Trigonal TiSn2Pt2Te10 from first principles

This crystal was derived from TiSn2Pt2Se10 (P3m1; itself made from SnSe2 by substitution) by replacing Se by Te.

VASP relaxed the cell in r2SCAN+rVV10, with PBE PAW potentials (Ti_sv, Sn_d, Te, Pt), a 450 eV cutoff, Gaussian smearing of 0.1 eV. A copy was also relaxed with rev-vdW-DF2 (VASP).

Computing times, on virtual CPUs of a shared Intel Xeon server
Method | k-points | One run
r2SCAN+rVV10 (VASP) | 10×10×1 | 5.2 min on 16 CPUs
rev-vdW-DF2 (VASP) | 10×10×1 | 5.8 min on 16 CPUs
mBEEF (VASP) | 10×10×1 | 12 min on 4 CPUs
HSE06 (VASP) | 5×5×1 | 19 min on 16 CPUs
One run is the wall time to compute the 15-atom cell from scratch, at fixed geometry with those k-points, plus any analysis of its bands, orbitals and charges, which differs between methods.

The density of states is a broadened average over interpolated bands, and can be 20% or more from the value at the Fermi level itself.

Formation energy (eV/atom): r2SCAN+rVV10 gives −0.388, rev-vdW-DF2 gives −0.321
Volume per atom (Å³): r2SCAN+rVV10 gives 28.57, rev-vdW-DF2 gives 28.02
Density of states within 0.4 eV of E_F (states/eV per atom): r2SCAN+rVV10 gives 0.42, rev-vdW-DF2 gives 0.54

It has no band gap in r2SCAN+rVV10, and the states at the Fermi level are mainly Te p and Ti d.

The crystal is trigonal, P3m1 (No. 156), with a = 4.048 Å, c = 30.205 Å. Its sites are Ti 1a (0, 0, 0.9811); Te 1c (2/3, 1/3, 0.1366), 1b (1/3, 2/3, 0.0326), 1c (2/3, 1/3, 0.3610), 1b (1/3, 2/3, 0.2543), 1c (2/3, 1/3, 0.5688), 1b (1/3, 2/3, 0.4792), 1c (2/3, 1/3, 0.7455), 1b (1/3, 2/3, 0.6586), 1c (2/3, 1/3, 0.9279), 1b (1/3, 2/3, 0.8353); Sn 1a (0, 0, 0.1955), 1a (0, 0, 0.4191); Pt 1a (0, 0, 0.6143), 1a (0, 0, 0.7902).